Crystal record: BaSrTaSnO6 (P4mm)

This crystal was modelled from Ba2TaSnO6 (P4/mmm; itself made from BaSnO3 by substitution) by making a 1 + 1 superlattice of Ba and Sr (001) planes.

Method
VASP relaxed the cell in r2SCAN, with PBE PAW potentials (O, Sr_sv, Sn_d, Ba_sv_GW, Ta_pv), a 520 eV cutoff, Gaussian smearing of 0.1 eV. A copy was also relaxed with the machine-learned potential MACE-MPA-0.

Computing times, on virtual CPUs of a shared Intel Xeon server
Method | k-points | One run
r2SCAN (VASP) | 7×7×4 | not given
r2SCAN (GPAW) | 7×7×4 | 3.6 min on 8 CPUs
SCAN (VASP) | 7×7×4 | not given
MACE-MPA-0 | n/a | 2.1 s on 1 CPU
One run is the wall time to compute the 10-atom cell from scratch, at fixed geometry with those k-points, plus any analysis of its bands, orbitals and charges, which differs between methods.

A machine-learned potential finds that this structure, once disturbed, distorts and gains at least 8 meV per atom. The density of states is a broadened average over interpolated bands, and can be 20% or more from the value at the Fermi level itself.

Structure
data_BaSrTaSnO6
_symmetry_space_group_name_H-M 'P4mm'
_symmetry_Int_Tables_number 99
_cell_length_a 4.113
_cell_length_b 4.113
_cell_length_c 8.295
_cell_angle_alpha 90
_cell_angle_beta 90
_cell_angle_gamma 90
loop_
_atom_site_label
_atom_site_fract_x
_atom_site_fract_y
_atom_site_fract_z
O1 0 0.5 0.0051
O2 0 0 0.2402
O3 0 0.5 0.4903
O4 0 0 0.7623
Sn1 0 0 0.497
Sr1 0.5 0.5 0.2559
Ba1 0.5 0.5 0.7497
Ta1 0 0 0.0041

Properties
Property | Method and value
Formation energy (eV/atom) | r2SCAN gives −2.812, MACE-MPA-0 gives −2.698
Volume per atom (Å³) | r2SCAN gives 14.03, MACE-MPA-0 gives 14.62
Density of states within 0.4 eV of E_F (states/eV per atom) | r2SCAN gives 0.24

It has no band gap in r2SCAN, and the states at the Fermi level are mainly Ta d.

Stability
At 0 K, MACE-MPA-0 finds a vibration that is very soft or unstable.